Relaxed structures: Cu2GeSe3

In Cu2GeSe3, a fraction x of the Se atoms was replaced by S. Every composition used one cell of 12 atoms with 6 of these sites, and the atoms and the lattice relaxed.

Cu2GeSe3 (Cc), relaxed in r2SCAN+D3(BJ)-ATM:
{"group": "Cc", "cell": {"a": 6.754, "b": 11.77, "c": 6.797, "beta": 109.19}, "sites": [["Cu", "4a", 0.4854, 0.2475, 0.9956], ["Cu", "4a", 0.4968, 0.4159, 0.4985], ["Ge", "4a", 0.4741, 0.0872, 0.4786], ["Se", "4a", 0.1034, 0.085, 0.3702], ["Se", "4a", 0.1119, 0.2499, 0.8659], ["Se", "4a", 0.1175, 0.4153, 0.3669]]}

Cu2GeSe3 (Cc), relaxed in HSE12s:
{"group": "Cc", "cell": {"a": 6.814, "b": 11.974, "c": 6.8, "beta": 108.35}, "sites": [["Cu", "4a", 0.4857, 0.2474, 0.996], ["Cu", "4a", 0.4999, 0.4124, 0.5001], ["Ge", "4a", 0.4709, 0.0851, 0.4757], ["Se", "4a", 0.1103, 0.2568, 0.87], ["Se", "4a", 0.111, 0.0839, 0.3767], ["Se", "4a", 0.1112, 0.4198, 0.3571]]}

Cu2GeSe3 (Cc), relaxed in HSE06:
{"group": "Cc", "cell": {"a": 6.805, "b": 11.929, "c": 6.809, "beta": 108.61}, "sites": [["Cu", "4a", 0.0006, 0.0866, 0], ["Cu", "4a", 0.0143, 0.2529, 0.5041], ["Ge", "4a", 0.0285, 0.4142, 0.0238], ["Se", "4a", 0.3869, 0.0813, 0.1403], ["Se", "4a", 0.3892, 0.2453, 0.6312], ["Se", "4a", 0.3915, 0.4156, 0.125]]}

Cu4Ge2Se5S (P1), relaxed in PBEsol:
12
Lattice="3.3423 -5.8185 -0.0146 3.3486 5.8223 -0.0397 -2.1761 -0.0149 6.3582" pbc="T T T"
Cu 3.499 -4.835 0.049
Cu 3.359 2.762 0.043
Ge 3.442 -0.961 0.114
Se 2.283 -2.926 0.819
Se 5.742 -0.99 0.761
S 2.28 0.974 0.834
Cu 2.256 4.846 3.132
Cu 2.347 -2.873 3.169
Ge 2.38 1.024 3.235
Se 1.156 -0.987 3.975
Se 4.645 1.003 3.966
Se 1.206 2.93 4.027

Cu4Ge2Se5S (P1), relaxed in r2SCAN+D3(BJ)-ATM:
12
Lattice="3.3467 -5.8376 -0.0089 3.3532 5.8414 -0.034 -2.1682 -0.015 6.3601" pbc="T T T"
Cu 3.355 2.773 0.047
Cu 3.508 -4.84 0.058
Ge 3.451 -0.961 0.124
Se 2.295 -2.907 0.812
Se 5.73 -0.987 0.762
S 2.297 0.958 0.857
Cu 2.272 4.854 3.142
Cu 2.348 -2.886 3.174
Ge 2.392 1.022 3.247
Se 1.176 -0.973 3.998
Se 4.638 1 3.967
Se 1.221 2.913 4.017

Cu4Ge2Se5S (P1), relaxed in HSE12s:
12
Lattice="3.3742 -5.9439 0.0335 3.3847 5.9503 -0.0138 -2.1278 -0.0281 6.3648" pbc="T T T"
Cu 3.51 -4.888 0.087
Cu 3.381 2.83 0.065
Ge 3.502 -0.962 0.181
Se 2.338 -2.875 0.816
Se 5.752 -0.989 0.779
S 2.359 0.913 0.95
Cu 2.392 -2.94 3.213
Cu 2.31 4.896 3.158
Ge 2.462 1.009 3.303
Se 4.684 1 3.978
Se 1.286 2.884 4.005
Se 1.24 -0.945 4.09

Cu4Ge2Se5S (P1), relaxed in HSE06:
12
Lattice="3.3717 -5.9226 0.0184 3.38 5.9276 -0.0205 -2.1461 -0.0231 6.3716" pbc="T T T"
Cu 3.522 -4.882 0.078
Cu 3.373 2.81 0.06
Ge 3.494 -0.966 0.164
Se 2.327 -2.893 0.81
Se 5.757 -0.992 0.77
S 2.342 0.927 0.927
Cu 2.38 -2.924 3.199
Cu 2.299 4.893 3.154
Ge 2.443 1.017 3.294
Se 4.679 1.004 3.976
Se 1.265 2.901 4.013
Se 1.219 -0.954 4.064

Cu2GeSeS2 (Cc), relaxed in r2SCAN+D3(BJ)-ATM:
{"group": "Cc", "cell": {"a": 6.524, "b": 11.363, "c": 6.515, "beta": 108.86}, "sites": [["Cu", "4a", 0.4837, 0.4057, 0.4835], ["Cu", "4a", 0.4847, 0.2374, 0.0041], ["Ge", "4a", 0.4825, 0.0865, 0.4811], ["S", "4a", 0.1169, 0.4177, 0.3643], ["S", "4a", 0.117, 0.2557, 0.8703], ["Se", "4a", 0.1042, 0.0865, 0.3723]]}

Cu2GeSeS2 (Cc), relaxed in HSE12s:
{"group": "Cc", "cell": {"a": 6.596, "b": 11.577, "c": 6.523, "beta": 108.08}, "sites": [["Cu", "4a", 0.4853, 0.2388, 0.0043], ["Cu", "4a", 0.4881, 0.4031, 0.4851], ["Ge", "4a", 0.4787, 0.0843, 0.4788], ["S", "4a", 0.1108, 0.4223, 0.3548], ["S", "4a", 0.1155, 0.2626, 0.8749], ["Se", "4a", 0.1105, 0.0851, 0.3776]]}

Cu2GeSeS2 (Cc), relaxed in HSE06:
{"group": "Cc", "cell": {"a": 6.584, "b": 11.528, "c": 6.533, "beta": 108.36}, "sites": [["Cu", "4a", 0.4854, 0.2379, 0.0044], ["Cu", "4a", 0.4868, 0.4039, 0.4848], ["Ge", "4a", 0.4795, 0.0851, 0.4791], ["S", "4a", 0.1128, 0.4211, 0.3576], ["S", "4a", 0.1162, 0.2603, 0.8735], ["Se", "4a", 0.1082, 0.0857, 0.3761]]}

Cu4Ge2SeS5 (P1), relaxed in PBEsol:
12
Lattice="3.2092 -5.6101 -0.0276 3.2329 5.6237 -0.0348 -2.1048 -0.0083 6.1325" pbc="T T T"
Ge 3.362 -0.934 0.096
S 5.497 -0.945 0.74
Se 2.191 -2.834 0.811
S 2.194 0.959 0.786
Cu 2.227 4.684 3.037
Cu 2.231 -2.764 3.196
Ge 2.297 1.001 3.158
S 4.446 0.948 3.794
S 1.193 2.826 3.831
S 1.142 -0.909 3.87
Cu 1.194 -4.77 6.08
Cu 1.087 2.779 6.069

Cu4Ge2SeS5 (P1), relaxed in r2SCAN+D3(BJ)-ATM:
12
Lattice="3.2156 -5.6321 -0.0202 3.2386 5.6453 -0.0275 -2.0947 -0.0083 6.1306" pbc="T T T"
Ge 3.371 -0.933 0.108
S 5.488 -0.943 0.741
Se 2.202 -2.818 0.802
S 2.212 0.944 0.812
Cu 2.245 4.691 3.048
Cu 2.236 -2.776 3.199
Ge 2.313 0.999 3.169
S 4.442 0.947 3.795
S 1.212 2.807 3.821
S 1.165 -0.893 3.892
Cu 1.217 -4.777 6.091
Cu 1.094 2.789 6.072

Cu4Ge2SeS5 (P1), relaxed in HSE12s:
12
Lattice="3.2488 -5.7361 0.0058 3.2782 5.7531 0.0047 -2.0628 -0.0063 6.1605" pbc="T T T"
Ge 3.423 -0.927 0.149
Se 2.249 -2.799 0.801
S 5.518 -0.943 0.762
S 2.27 0.916 0.902
Cu 2.27 4.745 3.088
Cu 2.29 -2.834 3.224
Ge 2.384 0.997 3.229
S 4.487 0.958 3.832
S 1.282 2.783 3.84
S 1.242 -0.853 3.987
Cu 1.263 -4.821 6.149
Cu 1.173 2.851 6.135

Cu4Ge2SeS5 (P1), relaxed in HSE06:
12
Lattice="3.2445 -5.7123 -0.0043 3.272 5.7282 -0.0075 -2.0806 -0.007 6.1632" pbc="T T T"
Ge 3.414 -0.934 0.136
Se 2.237 -2.813 0.801
S 5.52 -0.946 0.753
S 2.255 0.925 0.875
Cu 2.263 4.737 3.078
Cu 2.275 -2.815 3.22
Ge 2.366 1.001 3.216
S 4.481 0.959 3.824
S 1.26 2.797 3.84
S 1.217 -0.866 3.964
Cu 1.247 -4.816 6.139
Cu 1.144 2.831 6.125

Cu2GeS3 (Cc), relaxed in r2SCAN+D3(BJ)-ATM:
{"group": "Cc", "cell": {"a": 6.397, "b": 11.167, "c": 6.415, "beta": 109.04}, "sites": [["Cu", "4a", 0.0075, 0.0847, 0.0038], ["Cu", "4a", 0.011, 0.2526, 0.5033], ["Ge", "4a", 0.0271, 0.4125, 0.0226], ["S", "4a", 0.3863, 0.0823, 0.1367], ["S", "4a", 0.3875, 0.2474, 0.6298], ["S", "4a", 0.3916, 0.4154, 0.1281]]}

Cu2GeS3 (Cc), relaxed in HSE12s:
{"group": "Cc", "cell": {"a": 6.473, "b": 11.373, "c": 6.443, "beta": 108.27}, "sites": [["Cu", "4a", 0.4884, 0.2486, 0.9978], ["Cu", "4a", 0.4964, 0.4122, 0.4967], ["Ge", "4a", 0.4703, 0.0853, 0.4759], ["S", "4a", 0.1071, 0.422, 0.3543], ["S", "4a", 0.1106, 0.2592, 0.8742], ["S", "4a", 0.1161, 0.0834, 0.3768]]}
